Relaxed structures: Ni2GeSi

In Ni2GeSi, every Ni atom was replaced by Co, Ru, Pd or Pt. Each began in the structure of Ni2GeSi, and the atoms and the lattice relaxed within its symmetry.

Ru2GeSi (Pmn21), relaxed in PBE (VASP):
{"group": "Pmn2_1", "cell": {"a": 3.018, "b": 5.905, "c": 6.435}, "sites": [["Ge", "2a", 0, 0.4382, 0.053], ["Ru", "2a", 0, 0.2504, 0.6968], ["Ru", "2a", 0, 0.7684, 0.8044], ["Si", "2a", 0, 0.9374, 0.4458]]}

Ru2GeSi (Pmn21), held on the lattice of Ni2GeSi, relaxed in PBE (VASP):
{"group": "Pmn2_1", "cell": {"a": 3.399, "b": 5.326, "c": 5.735}, "sites": [["Ge", "2a", 0, 0.4181, 0.0818], ["Ru", "2a", 0, 0.2631, 0.6853], ["Ru", "2a", 0, 0.7788, 0.8152], ["Si", "2a", 0, 0.9173, 0.4178]]}
